Relaxed structures: MgZr4N5

In MgZr4N5, one N atom in 15 (next to 2 Mg and 4 Zr) was replaced by H or C. All runs used one cell of 30 atoms, in which the atoms and the lattice relaxed.

MgZr4N5 (I4/m), relaxed in BEEF-vdW (VASP):
{"group": "I4/m", "cell": {"a": 7.228, "c": 4.557}, "sites": [["Mg", "2a", 0, 0, 0], ["N", "2b", 0, 0, 0.5], ["N", "8h", 0.0959, 0.2969, 0], ["Zr", "8h", 0.1041, 0.2986, 0.5]]}

H substituting for N (next to 2 Mg and 4 Zr) in MgZr4N5 (I4/m), 1 in 15, relaxed in r2SCAN (VASP):
{"group": "I4/m", "cell": {"a": 7.198, "c": 13.667}, "sites": [["H", "2a", 0, 0, 0], ["Mg", "2b", 0, 0, 0.5], ["Mg", "4e", 0, 0, 0.1752], ["N", "4e", 0, 0, 0.3345], ["N", "8h", 0.0984, 0.7045, 0.5], ["N", "16i", 0.0955, 0.705, 0.1668], ["Zr", "8h", 0.1106, 0.6877, 0], ["Zr", "16i", 0.1049, 0.7004, 0.3335]]}

H substituting for N (next to 2 Mg and 4 Zr) in MgZr4N5 (I4/m), 1 in 15, relaxed in PBEsol (VASP):
{"group": "I4/m", "cell": {"a": 7.154, "c": 13.576}, "sites": [["H", "2a", 0, 0, 0], ["Mg", "2b", 0, 0, 0.5], ["Mg", "4e", 0, 0, 0.1739], ["N", "4e", 0, 0, 0.3345], ["N", "8h", 0.0986, 0.7035, 0.5], ["N", "16i", 0.096, 0.7041, 0.1667], ["Zr", "8h", 0.1099, 0.6882, 0], ["Zr", "16i", 0.1041, 0.7005, 0.3332]]}

H substituting for N (next to 2 Mg and 4 Zr) in MgZr4N5 (I4/m), 1 in 15, relaxed in BEEF-vdW (VASP):
{"group": "I4/m", "cell": {"a": 7.229, "c": 13.719}, "sites": [["H", "2a", 0, 0, 0], ["Mg", "2b", 0, 0, 0.5], ["Mg", "4e", 0, 0, 0.1743], ["N", "4e", 0, 0, 0.3345], ["N", "8h", 0.0982, 0.7047, 0.5], ["N", "16i", 0.0954, 0.7053, 0.1666], ["Zr", "8h", 0.1104, 0.6875, 0], ["Zr", "16i", 0.1044, 0.7004, 0.3332]]}

C substituting for N (next to 2 Mg and 4 Zr) in MgZr4N5 (I4/m), 1 in 15, relaxed in r2SCAN (VASP):
{"group": "I4/m", "cell": {"a": 7.223, "c": 13.623}, "sites": [["C", "2a", 0, 0, 0], ["Mg", "2b", 0, 0, 0.5], ["Mg", "4e", 0, 0, 0.1666], ["N", "4e", 0, 0, 0.333], ["N", "8h", 0.098, 0.7031, 0.5], ["N", "16i", 0.0975, 0.6996, 0.1676], ["Zr", "8h", 0.1022, 0.7038, 0], ["Zr", "16i", 0.1046, 0.7014, 0.3336]]}

C substituting for N (next to 2 Mg and 4 Zr) in MgZr4N5 (I4/m), 1 in 15, relaxed in PBEsol (VASP):
{"group": "I4/m", "cell": {"a": 7.177, "c": 13.543}, "sites": [["C", "2a", 0, 0, 0], ["Mg", "2b", 0, 0, 0.5], ["Mg", "4e", 0, 0, 0.1666], ["N", "4e", 0, 0, 0.3331], ["N", "8h", 0.0984, 0.7026, 0.5], ["N", "16i", 0.0976, 0.6994, 0.1676], ["Zr", "8h", 0.102, 0.7029, 0], ["Zr", "16i", 0.1041, 0.7013, 0.3335]]}

C substituting for N (next to 2 Mg and 4 Zr) in MgZr4N5 (I4/m), 1 in 15, relaxed in BEEF-vdW (VASP):
{"group": "I4/m", "cell": {"a": 7.251, "c": 13.679}, "sites": [["C", "2a", 0, 0, 0], ["Mg", "2b", 0, 0, 0.5], ["Mg", "4e", 0, 0, 0.1665], ["N", "4e", 0, 0, 0.333], ["N", "8h", 0.0979, 0.7034, 0.5], ["N", "16i", 0.0973, 0.7001, 0.1676], ["Zr", "8h", 0.1017, 0.7039, 0], ["Zr", "16i", 0.1043, 0.7012, 0.3336]]}
